Relaxed structures from a DFT study of C on Al's site in AlAs (F-43m); neutral

They can include metastable forms, forms that only their symmetry keeps from distorting, and reference structures, such as a clean host or a free molecule. Many lattices were held, and may come from another functional.

A supercell with the defect (31 Al, 32 As and 1 C atoms, net moment 1 μB), relaxed in r2SCAN:
64
Lattice="0 11.3537 0 -11.3537 0 0 0 0 11.3537" pbc="T T T"
Al -5.677 0 0
C 0 0 0.001
Al -2.783 2.782 0.015
Al -5.677 5.677 0
Al 0 5.676 0
Al -8.571 8.57 0.015
As -10.097 1.256 1.257
As -1.257 10.097 1.257
As -4.261 1.419 1.42
As -7.125 4.228 1.407
As -1.42 4.26 1.42
As -9.934 7.092 1.42
As -4.229 7.125 1.407
As -7.093 9.934 1.42
Al -2.783 0.014 2.783
Al -5.686 2.837 2.838
Al -0.015 2.782 2.783
Al -8.516 5.667 2.838
Al -2.838 5.686 2.838
Al -5.668 8.516 2.838
Al -11.339 8.57 2.783
Al -8.571 11.339 2.783
As -7.125 1.406 4.229
As -9.947 4.228 4.229
As -1.407 7.125 4.229
As -4.229 9.947 4.229
As -1.42 1.419 4.261
As -4.257 4.257 4.257
As -7.097 7.096 4.257
As -9.934 9.934 4.261
Al -5.677 0 5.677
Al 0 0 5.677
Al -8.516 2.837 5.668
Al -2.838 2.837 5.686
Al -5.677 5.676 5.677
Al 0 5.677 5.677
Al -8.516 8.516 5.686
Al -2.838 8.516 5.668
As -9.934 1.419 7.093
As -4.229 1.406 7.125
As -1.407 4.228 7.125
As -7.097 4.257 7.097
As -9.947 7.125 7.125
As -4.257 7.096 7.097
As -7.125 9.947 7.125
As -1.42 9.934 7.093
Al -5.668 2.837 8.517
Al -8.516 5.686 8.517
Al -2.838 5.667 8.517
Al -5.686 8.516 8.516
Al -8.571 0.014 8.571
Al -11.339 2.783 8.571
Al -0.015 8.57 8.571
Al -2.783 11.339 8.571
As -7.093 1.419 9.934
As -4.229 4.228 9.947
As -9.934 4.26 9.934
As -7.125 7.125 9.947
As -1.42 7.092 9.934
As -4.261 9.934 9.934
As -1.257 1.256 10.097
As -10.097 10.097 10.097
Al -8.571 2.783 11.339
Al -2.783 8.57 11.339

A supercell with the defect (107 Al, 108 As and 1 C atoms, net moment 1 μB), relaxed in r2SCAN:
216
Lattice="0 17.0306 0 -17.0306 0 0 0 0 17.0306" pbc="T T T"
Al -11.355 0 0
Al -5.677 0 0
Al -8.515 2.836 0
Al -2.778 2.777 0.015
Al -11.377 5.654 0.001
Al 0 5.675 0
Al -14.195 8.515 0
Al -8.515 8.516 -0.001
Al -2.836 8.515 0
Al -5.653 11.378 0
Al 0 11.354 0
Al -8.516 14.195 0
Al -14.254 14.253 0.015
C -0.004 17.027 0.004
As -15.78 1.25 1.26
As -1.25 15.78 1.25
As -9.937 1.419 1.419
As -4.26 1.42 1.418
As -12.817 4.213 1.407
As -7.094 4.255 1.417
As -1.419 4.257 1.419
As -15.612 7.094 1.419
As -9.945 7.085 1.413
As -4.255 7.093 1.418
As -12.775 9.936 1.417
As -7.084 9.946 1.413
As -1.419 9.935 1.419
As -15.611 12.77 1.418
As -9.937 12.776 1.418
As -4.211 12.819 1.405
As -12.774 15.612 1.419
As -7.095 15.612 1.419
Al -8.516 0 2.836
Al -2.774 0.022 2.774
Al -11.369 2.832 2.831
Al -5.677 2.84 2.839
Al -0.015 2.777 2.778
Al -14.199 5.662 2.831
Al -8.518 5.675 2.835
Al -2.838 5.675 2.838
Al -11.356 8.513 2.835
Al -5.673 8.519 2.834
Al 0 8.515 2.836
Al -14.191 11.354 2.839
Al -8.512 11.357 2.834
Al -2.83 11.371 2.83
Al -11.355 14.192 2.838
Al -5.66 14.201 2.83
Al -17.009 14.256 2.774
Al -14.254 17.016 2.778
As -12.815 1.407 4.215
As -15.624 4.215 4.215
As -4.25 9.943 4.25
As -7.087 12.781 4.25
As -1.405 12.819 4.211
As -4.211 15.626 4.211
As -7.094 1.417 4.255
As -1.418 1.42 4.26
As -9.942 4.251 4.251
As -4.258 4.258 4.258
As -12.779 7.089 4.251
As -7.096 7.097 4.254
As -1.418 7.093 4.255
As -15.613 9.936 4.255
As -9.934 9.935 4.254
As -12.773 12.772 4.258
As -15.611 15.613 4.26
As -9.937 15.613 4.255
Al -11.376 0.002 5.654
Al -5.653 0 5.653
Al 0 0 5.677
Al -14.199 2.832 5.661
Al -8.518 2.835 5.674
Al -2.839 2.84 5.677
Al -17.029 5.655 5.654
Al -11.357 5.674 5.674
Al -5.677 5.678 5.677
Al -14.195 8.513 5.674
Al -8.515 8.516 5.675
Al -2.834 8.519 5.673
Al -11.352 11.353 5.677
Al -5.673 11.358 5.673
Al 0 11.378 5.653
Al -14.191 14.192 5.677
Al -8.512 14.196 5.673
Al -2.83 14.201 5.66
As -15.612 1.419 7.095
As -9.945 1.414 7.086
As -4.255 1.417 7.094
As -12.78 4.251 7.089
As -7.096 4.254 7.096
As -1.417 4.255 7.094
As -15.617 7.085 7.086
As -9.936 7.094 7.094
As -4.254 7.097 7.096
As -12.776 9.934 7.096
As -7.094 9.937 7.094
As -1.413 9.946 7.084
As -15.613 12.776 7.094
As -9.934 12.777 7.096
As -4.25 12.781 7.087
As -12.775 15.613 7.094
As -7.084 15.618 7.084
As -1.419 15.612 7.095
Al -14.195 0 8.515
Al -8.515 0.001 8.515
Al -2.836 0 8.516
Al -11.357 2.835 8.513
Al -5.674 2.835 8.518
Al 0 2.836 8.515
Al -14.196 5.674 8.513
Al -8.515 5.676 8.515
Al -2.835 5.675 8.518
Al -11.355 8.515 8.515
Al -5.675 8.516 8.515
Al 0.001 8.516 8.515
Al -14.195 11.356 8.518
Al -8.515 11.355 8.515
Al -2.834 11.357 8.512
Al -11.356 14.196 8.518
Al -5.673 14.196 8.512
Al 0 14.195 8.516
As -12.777 1.417 9.938
As -7.086 1.414 9.945
As -1.419 1.419 9.937
As -15.613 4.254 9.938
As -9.935 4.254 9.935
As -4.251 4.251 9.942
As -12.777 7.096 9.935
As -7.094 7.094 9.936
As -1.413 7.085 9.945
As -15.617 9.945 9.945
As -9.936 9.936 9.936
As -4.254 9.935 9.934
As -12.779 12.78 9.942
As -7.096 12.777 9.934
As -1.418 12.776 9.937
As -15.612 15.612 9.937
As -9.945 15.617 9.945
As -4.255 15.613 9.937
Al -11.377 -0.001 11.377
Al -5.654 0.002 11.376
Al -0.001 0 11.355
Al -14.193 2.837 11.357
Al -8.513 2.835 11.357
Al -2.831 2.832 11.369
Al -11.354 5.677 11.354
Al -5.674 5.674 11.357
Al -0.001 5.654 11.377
Al -14.196 8.517 11.357
Al -8.515 8.515 11.355
Al -2.835 8.513 11.356
Al -17.029 11.376 11.376
Al -11.357 11.357 11.357
Al -5.677 11.353 11.352
Al -14.199 14.199 11.369
Al -8.518 14.196 11.356
Al -2.838 14.192 11.355
As -15.614 1.417 12.775
As -9.938 1.417 12.777
As -4.215 1.407 12.815
As -1.407 4.213 12.817
As -12.774 4.257 12.774
As -7.089 4.251 12.78
As -15.613 7.093 12.777
As -9.935 7.096 12.777
As -4.251 7.089 12.779
As -12.78 9.941 12.78
As -7.096 9.934 12.776
As -1.417 9.936 12.775
As -15.624 12.815 12.815
As -9.942 12.78 12.779
As -4.258 12.772 12.773
As -12.817 15.624 12.817
As -7.094 15.613 12.775
As -1.419 15.612 12.774
Al -8.515 0 14.195
Al -11.357 2.837 14.193
Al -5.661 2.832 14.199
Al -14.193 5.674 14.193
Al -8.513 5.674 14.196
Al -2.831 5.662 14.199
Al -11.357 8.517 14.196
Al -5.674 8.513 14.195
Al 0 8.515 14.195
Al -14.199 11.369 14.199
Al -8.518 11.356 14.195
Al -2.839 11.354 14.191
Al -11.369 14.199 14.199
Al -5.677 14.192 14.191
Al -14.257 0.013 14.257
Al -17.018 2.773 14.257
Al -0.015 14.253 14.254
Al -2.778 17.016 14.254
As -12.775 1.417 15.614
As -7.095 1.419 15.612
As -4.215 4.215 15.624
As -15.614 4.255 15.614
As -9.938 4.254 15.613
As -12.777 7.093 15.613
As -7.086 7.085 15.617
As -1.419 7.094 15.612
As -15.612 9.936 15.612
As -9.945 9.945 15.617
As -4.255 9.936 15.613
As -12.815 12.815 15.624
As -7.094 12.776 15.613
As -1.418 12.77 15.611
As -9.937 15.612 15.612
As -4.26 15.613 15.611
As -1.26 1.25 15.78
As -15.78 15.77 15.78
Al -14.257 2.773 17.018
Al -5.654 5.655 17.029
Al -11.376 11.376 17.029
Al -2.774 14.256 17.009

A supercell with the defect (31 Al, 32 As and 1 C atoms, net moment 1 μB), relaxed in HSE06 with r2SCAN's correction to the forces for the k-mesh:
64
Lattice="0 11.3524 0 -11.3524 0 0 0 0 11.3524" pbc="T T T"
Al -5.677 0 0
C 0 0 0
Al -2.779 2.779 0.014
Al -5.675 5.678 -0.001
Al 0 5.676 0
Al -8.574 8.573 0.014
As -10.111 1.241 1.246
As -1.242 10.11 1.242
As -4.262 1.42 1.42
As -7.127 4.226 1.406
As -1.42 4.259 1.42
As -9.933 7.091 1.42
As -4.225 7.128 1.405
As -7.094 9.932 1.42
Al -2.777 0.019 2.777
Al -5.686 2.838 2.837
Al -0.014 2.779 2.779
Al -8.514 5.666 2.837
Al -2.836 5.687 2.836
Al -5.665 8.516 2.836
Al -11.333 8.575 2.777
Al -8.574 11.338 2.779
As -7.127 1.405 4.227
As -9.947 4.226 4.227
As -1.405 7.128 4.225
As -4.225 9.947 4.225
As -1.42 1.42 4.262
As -4.257 4.257 4.257
As -7.096 7.096 4.257
As -9.933 9.933 4.262
Al -5.675 0.001 5.675
Al 0 0 5.677
Al -8.515 2.837 5.666
Al -2.837 2.838 5.686
Al -5.676 5.677 5.676
Al 0.001 5.677 5.675
Al -8.514 8.515 5.686
Al -2.836 8.516 5.665
As -9.934 1.419 7.094
As -4.227 1.405 7.127
As -1.406 4.226 7.127
As -7.096 4.256 7.097
As -9.947 7.125 7.127
As -4.257 7.096 7.096
As -7.127 9.947 7.127
As -1.42 9.932 7.094
Al -5.666 2.837 8.515
Al -8.515 5.686 8.515
Al -2.837 5.666 8.514
Al -5.686 8.515 8.514
Al -8.575 0.014 8.575
Al -11.338 2.778 8.574
Al -0.014 8.573 8.574
Al -2.779 11.338 8.574
As -7.094 1.419 9.934
As -4.227 4.226 9.947
As -9.934 4.259 9.934
As -7.127 7.125 9.947
As -1.42 7.091 9.933
As -4.262 9.933 9.933
As -1.246 1.241 10.111
As -10.111 10.106 10.111
Al -8.574 2.778 11.338
Al -2.777 8.575 11.333

A supercell with the defect (31 Al, 32 As and 1 C atoms, net moment 1 μB), relaxed in PBEsol with r2SCAN's correction to the forces for the k-mesh:
64
Lattice="0 11.3638 0 -11.3638 0 0 0 0 11.3638" pbc="T T T"
Al -5.683 0 0
Al -2.779 2.778 0.014
Al 0 5.681 0
Al -8.586 8.585 0.014
As -10.128 1.235 1.24
As -1.237 10.127 1.237
As -4.267 1.421 1.422
As -7.135 4.229 1.406
As -1.422 4.263 1.422
As -9.943 7.097 1.422
As -4.227 7.136 1.405
As -7.1 9.942 1.422
Al -2.777 0.018 2.777
Al -5.693 2.841 2.841
Al -0.014 2.778 2.779
Al -8.523 5.671 2.841
Al -2.84 5.694 2.84
Al -5.67 8.524 2.84
Al -11.346 8.587 2.776
Al -8.586 11.35 2.779
As -7.136 1.405 4.229
As -9.959 4.228 4.229
As -1.405 7.136 4.227
As -4.228 9.959 4.228
As -1.422 1.421 4.267
As -4.261 4.261 4.261
As -7.103 7.103 4.261
As -9.943 9.942 4.267
Al -5.68 0.003 5.68
Al 0 0 5.683
Al -8.523 2.841 5.671
Al -2.841 2.841 5.693
Al -11.361 5.684 5.68
Al -5.681 5.682 5.681
Al -8.523 8.523 5.693
Al -2.84 8.524 5.67
As -9.943 1.421 7.1
As -4.229 1.405 7.136
As -1.406 4.229 7.135
As -7.104 4.26 7.104
As -9.959 7.135 7.136
As -4.261 7.103 7.103
As -1.422 9.942 7.1
As -7.135 9.958 7.135
Al -5.671 2.841 8.523
Al -8.523 5.693 8.523
Al -2.841 5.671 8.523
Al -5.693 8.523 8.523
Al -8.585 0.013 8.585
Al -11.351 2.779 8.585
Al -0.014 8.585 8.586
Al -2.779 11.35 8.586
As -7.1 1.421 9.943
As -9.943 4.264 9.943
As -1.422 7.097 9.943
As -4.267 9.942 9.943
As -4.229 4.228 9.959
As -7.136 7.135 9.959
As -1.24 1.235 10.128
As -10.129 10.124 10.129
Al -2.776 8.587 11.346
C -11.36 0.004 11.36
Al -8.585 2.779 11.351
Al -5.68 5.684 11.361
